Relaxed structures: Ba2Cr4As4N

In Ba2Cr4As4N, the spins of the Cr atoms were started parallel, alternating in sign from one plane of Cr to the next, or absent. Indices refer to the conventional cell of the ordered crystal (Pmmm). The atoms, the lattice and the sizes of the moments relaxed in each state.

Ba2Cr4As4N (Pmmm), spins ferromagnetic, relaxed in PBEsol (VASP):
{"group": "Pmmm", "cell": {"a": 3.89, "b": 6.802, "c": 7.935}, "sites": [["As", "4v", 0.5, 0.2716, 0.2599], ["Ba", "1a", 0, 0, 0], ["Ba", "1c", 0, 0, 0.5], ["Cr", "1f", 0.5, 0.5, 0], ["Cr", "1h", 0.5, 0.5, 0.5], ["Cr", "2r", 0, 0.5, 0.2282], ["N", "1e", 0, 0.5, 0]]}

Ba2Cr4As4N (Pmmm), spins alternating (100) planes, relaxed in r2SCAN (VASP):
{"group": "Pmmm", "cell": {"a": 4.024, "b": 6.958, "c": 8.135}, "sites": [["As", "4v", 0.5, 0.2683, 0.2558], ["Ba", "1a", 0, 0, 0], ["Ba", "1c", 0, 0, 0.5], ["Cr", "1f", 0.5, 0.5, 0], ["Cr", "1h", 0.5, 0.5, 0.5], ["Cr", "2r", 0, 0.5, 0.2291], ["N", "1e", 0, 0.5, 0]]}

Ba2Cr4As4N (Pmmm), spins alternating (100) planes, relaxed in PBEsol (VASP):
{"group": "Pmmm", "cell": {"a": 3.873, "b": 6.869, "c": 7.89}, "sites": [["As", "4v", 0.5, 0.2691, 0.259], ["Ba", "1a", 0, 0, 0], ["Ba", "1c", 0, 0, 0.5], ["Cr", "1f", 0.5, 0.5, 0], ["Cr", "1h", 0.5, 0.5, 0.5], ["Cr", "2r", 0, 0.5, 0.2308], ["N", "1e", 0, 0.5, 0]]}

Ba2Cr4As4N (Pmmm), no spin, relaxed in r2SCAN (VASP):
{"group": "Pmmm", "cell": {"a": 3.821, "b": 7.034, "c": 7.809}, "sites": [["As", "4v", 0.5, 0.2766, 0.263], ["Ba", "1a", 0, 0, 0], ["Ba", "1c", 0, 0, 0.5], ["Cr", "1f", 0.5, 0.5, 0], ["Cr", "1h", 0.5, 0.5, 0.5], ["Cr", "2r", 0, 0.5, 0.2337], ["N", "1e", 0, 0.5, 0]]}

Ba2Cr4As4N (Pmmm), no spin, relaxed in PBEsol (VASP):
{"group": "Pmmm", "cell": {"a": 3.813, "b": 6.76, "c": 7.8}, "sites": [["As", "4v", 0.5, 0.2725, 0.2623], ["Ba", "1a", 0, 0, 0], ["Ba", "1c", 0, 0, 0.5], ["Cr", "1f", 0.5, 0.5, 0], ["Cr", "1h", 0.5, 0.5, 0.5], ["Cr", "2r", 0, 0.5, 0.2324], ["N", "1e", 0, 0.5, 0]]}
